Computed properties of Ga7P5As2 (I-4m2)

This crystal was derived from In7P5As2 (I-4m2; itself made from InP by substitution) by replacing In by Ga.

How was it computed?
VASP relaxed the cell in r2SCAN, with PBE PAW potentials (P, Ga_d, As), a 450 eV cutoff, Gaussian smearing of 0.02 eV. That geometry also served for the hybrid HSE06 (VASP). A copy was also relaxed with PBEsol (VASP).

Computing times, on virtual CPUs of a shared Intel Xeon server
Method | k-points | One run
r2SCAN (VASP) | 7×7×7 | 4.3 min on 8 CPUs
PBEsol (VASP) | 7×7×7 | 3.9 min on 2 CPUs
MS-PBEl (VASP) | 7×7×7 | 14 min on 4 CPUs
HSE06 (VASP) | 4×4×4 | 52 min on 16 CPUs
One run is the wall time to compute the 14-atom cell from scratch, at fixed geometry with those k-points, plus any analysis of its bands, orbitals and charges, which differs between methods.

The formation energy's elemental references include orthorhombic P.

What does the calculation predict?
Property | Method and value
Band gap (eV) | r2SCAN gives 1.69, HSE06 gives 2.12, PBEsol gives 1.28
Formation energy (eV/atom) | r2SCAN gives −0.496, PBEsol gives −0.373
Volume per atom (Å³) | r2SCAN gives 20.92, PBEsol gives 20.79
Harmonic-mean hole mass (m_e) | r2SCAN gives 0.20, PBEsol gives 0.19

In r2SCAN the gap is direct; the valence edge is mainly P p and As p. The tight-binding model GFN1-xTB disagrees on the volume per atom, giving 22.87 Å³.

What is known of its stability?
At 0 K, the machine-learned potential MACE-MPA-0+D3(BJ) finds no imaginary vibration in a supercell of 56 atoms.

Where are the atoms?
{"space_group": "I-4m2 (No. 119)", "abc_angstrom": [3.896, 3.896, 38.576], "angles": [90, 90, 90], "sites": [["P", "2d", 0.5, 0, 0.25], ["P", "4f", 0.5, 0, 0.1049], ["P", "4f", 0, 0.5, 0.035], ["As", "4f", 0, 0.5, 0.1774], ["Ga", "4e", 0, 0, 0.0699], ["Ga", "4e", 0, 0, 0.3601], ["Ga", "4e", 0, 0, 0.215], ["Ga", "2b", 0, 0, 0.5]]}